Computed properties of NaBeP (P-6m2)

The starting structure is a calculated one from the Alexandria database (agm001270948).

Structure relaxed by r2SCAN in the program VASP. Also run on that structure: the hybrid HSE06 (VASP).

Computing times, on virtual CPUs of a shared Intel Xeon server
Method | k-points | One run
r2SCAN (VASP) | 11×11×8 | not given
MS2 (GPAW) | 11×11×8 | 60 s on 2 CPUs
HLE17 (VASP) | 11×11×8 | not given
r2SCAN0 (VASP) | 6×6×5 | not given
HSE06 (VASP) | 10×10×8 | not given
RPA@r2SCAN (VASP) | n/a | not given
One run is the wall time to compute the 3-atom cell from scratch, at fixed geometry with those k-points, plus any analysis of its bands, orbitals and charges, which differs between methods. HSE06 (VASP) takes its exact exchange from every second k-point along each axis. The RPA's time for a cell covers about twenty starts of its program, on the primitive cell and several k-meshes, which count as one run.

The formation energy's elemental references include orthorhombic P. A mobility here is the drift mobility that phonons alone allow, with no impurities, defects or alloy disorder; a Hall mobility can be 0.6 to 2 times that. It is from the Boltzmann equation at the r2SCAN geometry, with bands fitted to a separate HSE06 run and spin–orbit coupling added. The phonons and couplings are PBEsol's, as the program for them takes no meta-GGA. The phonons are adjusted to match the speeds of sound and zone-centre vibrations of r2SCAN (VASP), and PBEsol's permittivity is lowered by a rule tuned to measured ones. In tests with r2SCAN the mobility was 0.7 to 1.2 times the highest measured one for the purest crystals (Si, Ge, GaAs and InP). Across 33 crystals this ratio was typically 1.3, as it was with PBEsol, and between 0.8 and 5 in four cases out of five. A change of under about 10% can be numerical. For electrons, two kinds of valley lie so close in energy that HSE06's usual error could change the mobility greatly.

The crystal is hexagonal (P-6m2). Its primitive cell in JSON:
{"lattice_angstrom": [[3.665, 0.0, 0.0], [-1.8325, 3.174, 0.0], [0.0, 0.0, 4.4606]], "species": ["Be", "Na", "P"], "fractional": [[0.3333, 0.6667, 0.5], [0.0, 0.0, 0.0], [0.6667, 0.3333, 0.5]]}

Band gap (eV): r2SCAN gives 1.06, HSE06 gives 1.30
Formation energy (eV/atom): r2SCAN gives −0.571
Volume per atom (Å³): r2SCAN gives 17.30
Electron mobility at 300 K (mean over directions), in cm²/(V s): r2SCAN gives 80.4

In r2SCAN the gap is indirect; the valence edge is mainly P p; the conduction edge is mainly Be p and Na s. r2SCAN0 typically makes a semiconductor's gap 0.7 eV too wide. The hybrid r2SCAN0 in the program VASP disagrees on the band gap, giving 2.17 eV. LDA in the program ABINIT disagrees on the band gap, giving 0.52 eV.

At 0 K, r2SCAN finds no imaginary vibration at the zone centre. The RPA's numerical error is about 5 meV per atom in a crystal with a clear gap and 15 in one without, or at times three times that, so it doesn't resolve smaller differences. In RPA@r2SCAN (VASP), at the r2SCAN geometry, this crystal's formation energy from the elements is −0.605 eV/atom.